Relaxed structures: MgMoO4

Biaxial strain was applied to MgMoO4 in the (001) plane. Positive strain is tensile. The atoms and the rest of the lattice relaxed, so that the only stress is the imposed one.

MgMoO4 (C2/m), -0.75% biaxial strain in the (001) plane, relaxed in HSE06 (VASP):
{"group": "C2/m", "cell": {"a": 10.217, "b": 9.229, "c": 7.061, "beta": 106.74}, "sites": [["Mg", "4g", 0, 0.1789, 0], ["Mg", "4i", 0.2009, 0, 0.3574], ["Mo", "4h", 0, 0.2495, 0.5], ["Mo", "4i", 0.2304, 0.5, 0.0971], ["O", "4i", 0.1408, 0, 0.0378], ["O", "4i", 0.2014, 0, 0.6459], ["O", "8j", 0.042, 0.1533, 0.3046], ["O", "8j", 0.1346, 0.3448, 0.03], ["O", "8j", 0.141, 0.3553, 0.6072]]}

MgMoO4 (C2/m), -0.75% biaxial strain in the (001) plane, relaxed in PBEsol (VASP):
{"group": "C2/m", "cell": {"a": 10.206, "b": 9.204, "c": 7.077, "beta": 107.09}, "sites": [["Mg", "4g", 0, 0.1786, 0], ["Mg", "4i", 0.2008, 0, 0.3564], ["Mo", "4h", 0, 0.2475, 0.5], ["Mo", "4i", 0.2323, 0.5, 0.0984], ["O", "4i", 0.1397, 0, 0.0385], ["O", "4i", 0.1972, 0, 0.6423], ["O", "8j", 0.0419, 0.1525, 0.3021], ["O", "8j", 0.1351, 0.3433, 0.0304], ["O", "8j", 0.1423, 0.3551, 0.609]]}

MgMoO4 (C2/m), -0.75% biaxial strain in the (001) plane, relaxed in r2SCAN (VASP):
{"group": "C2/m", "cell": {"a": 10.2, "b": 9.189, "c": 7.073, "beta": 107.22}, "sites": [["Mg", "4g", 0, 0.1783, 0], ["Mg", "4i", 0.2003, 0, 0.3562], ["Mo", "4h", 0, 0.2479, 0.5], ["Mo", "4i", 0.2319, 0.5, 0.0982], ["O", "4i", 0.14, 0, 0.0388], ["O", "4i", 0.1975, 0, 0.642], ["O", "8j", 0.0416, 0.1526, 0.3018], ["O", "8j", 0.135, 0.3428, 0.0301], ["O", "8j", 0.1431, 0.355, 0.6091]]}

MgMoO4 (C2/m), -1.5% biaxial strain in the (001) plane, relaxed in HSE06 (VASP):
{"group": "C2/m", "cell": {"a": 10.14, "b": 9.159, "c": 7.09, "beta": 106.62}, "sites": [["Mg", "4g", 0, 0.1783, 0], ["Mg", "4i", 0.2007, 0, 0.3565], ["Mo", "4h", 0, 0.2483, 0.5], ["Mo", "4i", 0.2315, 0.5, 0.0997], ["O", "4i", 0.1403, 0, 0.0369], ["O", "4i", 0.2001, 0, 0.6442], ["O", "8j", 0.0421, 0.1532, 0.3038], ["O", "8j", 0.1352, 0.3439, 0.0317], ["O", "8j", 0.1416, 0.3549, 0.6076]]}

MgMoO4 (C2/m), -1.5% biaxial strain in the (001) plane, relaxed in PBEsol (VASP):
{"group": "C2/m", "cell": {"a": 10.129, "b": 9.135, "c": 7.114, "beta": 107.11}, "sites": [["Mg", "4g", 0, 0.1784, 0], ["Mg", "4i", 0.2004, 0, 0.355], ["Mo", "4h", 0, 0.2458, 0.5], ["Mo", "4i", 0.2343, 0.5, 0.1022], ["O", "4i", 0.1395, 0, 0.0378], ["O", "4i", 0.1947, 0, 0.6393], ["O", "8j", 0.0416, 0.1526, 0.3006], ["O", "8j", 0.1363, 0.3427, 0.0335], ["O", "8j", 0.1429, 0.3543, 0.6091]]}

MgMoO4 (C2/m), -1.5% biaxial strain in the (001) plane, relaxed in r2SCAN (VASP):
{"group": "C2/m", "cell": {"a": 10.124, "b": 9.12, "c": 7.107, "beta": 107.2}, "sites": [["Mg", "4g", 0, 0.178, 0], ["Mg", "4i", 0.2, 0, 0.3546], ["Mo", "4h", 0, 0.2462, 0.5], ["Mo", "4i", 0.2338, 0.5, 0.1019], ["O", "4i", 0.1397, 0, 0.0381], ["O", "4i", 0.1952, 0, 0.639], ["O", "8j", 0.0414, 0.1527, 0.3004], ["O", "8j", 0.1361, 0.3422, 0.033], ["O", "8j", 0.1436, 0.3542, 0.6093]]}

MgMoO4 (C2/m), -2.25% biaxial strain in the (001) plane, relaxed in HSE06 (VASP):
{"group": "C2/m", "cell": {"a": 10.063, "b": 9.089, "c": 7.122, "beta": 106.5}, "sites": [["Mg", "4g", 0, 0.1778, 0], ["Mg", "4i", 0.2003, 0, 0.355], ["Mo", "4h", 0, 0.2472, 0.5], ["Mo", "4i", 0.233, 0.5, 0.1033], ["O", "4i", 0.1399, 0, 0.036], ["O", "4i", 0.1985, 0, 0.6416], ["O", "8j", 0.0418, 0.1532, 0.3028], ["O", "8j", 0.1362, 0.3432, 0.0348], ["O", "8j", 0.1422, 0.3544, 0.6078]]}

MgMoO4 (C2/m), -2.25% biaxial strain in the (001) plane, relaxed in PBEsol (VASP):
{"group": "C2/m", "cell": {"a": 10.052, "b": 9.065, "c": 7.159, "beta": 107.31}, "sites": [["Mg", "4g", 0, 0.1786, 0], ["Mg", "4i", 0.1997, 0, 0.353], ["Mo", "4h", 0, 0.2432, 0.5], ["Mo", "4i", 0.2376, 0.5, 0.1073], ["O", "4i", 0.1395, 0, 0.0375], ["O", "4i", 0.1904, 0, 0.6346], ["O", "8j", 0.0408, 0.1531, 0.2983], ["O", "8j", 0.1382, 0.3423, 0.0383], ["O", "8j", 0.1436, 0.3531, 0.6086]]}

MgMoO4 (C2/m), -2.25% biaxial strain in the (001) plane, relaxed in r2SCAN (VASP):
{"group": "C2/m", "cell": {"a": 10.047, "b": 9.05, "c": 7.149, "beta": 107.34}, "sites": [["Mg", "4g", 0, 0.1781, 0], ["Mg", "4i", 0.1994, 0, 0.3527], ["Mo", "4h", 0, 0.244, 0.5], ["Mo", "4i", 0.2367, 0.5, 0.1066], ["O", "4i", 0.1396, 0, 0.0377], ["O", "4i", 0.1916, 0, 0.6349], ["O", "8j", 0.0406, 0.1531, 0.2983], ["O", "8j", 0.1377, 0.3417, 0.0372], ["O", "8j", 0.1443, 0.3532, 0.609]]}

MgMoO4 (C2/m), -2.25% biaxial strain in the (001) plane, other dimensions held, relaxed in HSE06 (VASP):
{"group": "C2/m", "cell": {"a": 10.063, "b": 9.089, "c": 7.015, "beta": 106.4}, "sites": [["Mg", "4g", 0, 0.1777, 0], ["Mg", "4i", 0.2006, 0, 0.3539], ["Mo", "4h", 0, 0.2481, 0.5], ["Mo", "4i", 0.2316, 0.5, 0.1013], ["O", "4i", 0.14, 0, 0.0369], ["O", "4i", 0.1982, 0, 0.6408], ["O", "8j", 0.0423, 0.1528, 0.3021], ["O", "8j", 0.1353, 0.3428, 0.0329], ["O", "8j", 0.1423, 0.3549, 0.6095]]}

MgMoO4 (C2/m), -2.25% biaxial strain in the (001) plane, other dimensions held, relaxed in PBEsol (VASP):
{"group": "C2/m", "cell": {"a": 10.052, "b": 9.065, "c": 7.032, "beta": 106.81}, "sites": [["Mg", "4g", 0, 0.1778, 0], ["Mg", "4i", 0.2005, 0, 0.3526], ["Mo", "4h", 0, 0.2455, 0.5], ["Mo", "4i", 0.2342, 0.5, 0.1036], ["O", "4i", 0.1391, 0, 0.0377], ["O", "4i", 0.193, 0, 0.6361], ["O", "8j", 0.0422, 0.1522, 0.299], ["O", "8j", 0.1363, 0.3416, 0.034], ["O", "8j", 0.1435, 0.3542, 0.6112]]}

MgMoO4 (C2/m), -2.25% biaxial strain in the (001) plane, other dimensions held, relaxed in r2SCAN (VASP):
{"group": "C2/m", "cell": {"a": 10.046, "b": 9.05, "c": 7.028, "beta": 106.92}, "sites": [["Mg", "4g", 0, 0.1774, 0], ["Mg", "4i", 0.2, 0, 0.3523], ["Mo", "4h", 0, 0.246, 0.5], ["Mo", "4i", 0.2337, 0.5, 0.1032], ["O", "4i", 0.1394, 0, 0.038], ["O", "4i", 0.1937, 0, 0.636], ["O", "8j", 0.0417, 0.1523, 0.2988], ["O", "8j", 0.1361, 0.341, 0.0334], ["O", "8j", 0.1443, 0.3542, 0.6113]]}
